Relaxed structures: InS

Biaxial strain was applied to InS in the (001) plane. Positive strain is tensile. The atoms and the rest of the lattice relaxed, so that the only stress is the imposed one.

InS (Pnnm), -0.75% biaxial strain in the (001) plane, relaxed in PBEsol:
{"group": "Pnnm", "cell": {"a": 4.324, "b": 10.624, "c": 3.968}, "sites": [["In", "4g", 0.1213, 0.1201, 0], ["S", "4g", 0.005, 0.6495, 0]]}

InS (Pnnm), -1.5% biaxial strain in the (001) plane, relaxed in PBEsol:
{"group": "Pnnm", "cell": {"a": 4.292, "b": 10.543, "c": 3.986}, "sites": [["In", "4g", 0.1238, 0.1202, 0], ["S", "4g", 0.0011, 0.6484, 0]]}

InS (Pnnm), -2.25% biaxial strain in the (001) plane, relaxed in PBEsol:
{"group": "Pnnm", "cell": {"a": 4.259, "b": 10.463, "c": 4.006}, "sites": [["In", "4g", 0.1266, 0.1201, 0], ["S", "4g", 0.0028, 0.3526, 0]]}

InS (Pnnm), -2.25% biaxial strain in the (001) plane, other dimensions held, relaxed in PBEsol:
{"group": "Pnnm", "cell": {"a": 4.259, "b": 10.463, "c": 3.952}, "sites": [["In", "4g", 0.1256, 0.12, 0], ["S", "4g", 0.0071, 0.3529, 0]]}
